Crystal record: Cs3NaS2 (P-4m2)

This crystal was modelled from Cs3KS2 (P-4m2) by replacing K by Na.

Method
Structure relaxed by r2SCAN in the program VASP. Also run on that structure: the hybrid HSE06 (VASP). Relaxed separately: PBEsol (VASP) and the machine-learned potential PET-OMat-S.

Computing times, on virtual CPUs of a shared Intel Xeon server
Method | k-points | One run
r2SCAN (VASP) | 5×5×4 | not given
r2SCAN (GPAW) | 5×5×4 | 2 min on 2 CPUs
PBEsol (VASP) | 5×5×4 | not given
TPSS (Quantum ESPRESSO) | 5×5×4 | not given
PBEsol0 (VASP) | 3×3×2 | not given
HSE06 (VASP) | 3×3×2 | not given
PET-OMat-S | n/a | under 1 s on 1 CPU
One run is the wall time to compute the 6-atom cell from scratch, at fixed geometry with those k-points, plus any analysis of its bands, orbitals and charges, which differs between methods.

The formation energy's elemental references include the S8 molecule.

Properties
Property | Method and value
Band gap (eV) | r2SCAN gives 2.01, HSE06 gives 2.54, PBEsol gives 1.65
Formation energy (eV/atom) | r2SCAN gives −1.121, PBEsol gives −0.969, PET-OMat-S gives −0.938
Volume per atom (Å³) | r2SCAN gives 40.88, PBEsol gives 38.94, PET-OMat-S gives 41.73
Harmonic-mean electron mass (m_e) | r2SCAN gives 0.375, PBEsol gives 0.358
Harmonic-mean hole mass (m_e) | r2SCAN gives 2.25, PBEsol gives 1.96
Mean electronic permittivity | PBEsol gives 3.74
Highest TO phonon at Γ (cm⁻¹) | PBEsol gives 179, PET-OMat-S gives 168

In r2SCAN the gap is indirect; the valence edge is mainly S p; the conduction edge is mainly S s, Cs s and Na s. HLE16 in the program VASP disagrees on the harmonic-mean hole mass, giving 3.47 m_e.

Stability
At 0 K, PBEsol finds it unstable, with imaginary vibration at the zone centre (down to 43i cm⁻¹).

Structure
The crystal is tetragonal (P-4m2). Its primitive cell in extended XYZ format, in Å:
6
Lattice="0 -5.5851 0 5.5851 0 0 0 0 7.8626" pbc="T T T"
S 0 -2.793 2.113
S 2.793 0 5.75
Na 0 0 3.931
Cs 0 0 0
Cs 2.793 -2.793 0
Cs 2.793 -2.793 3.931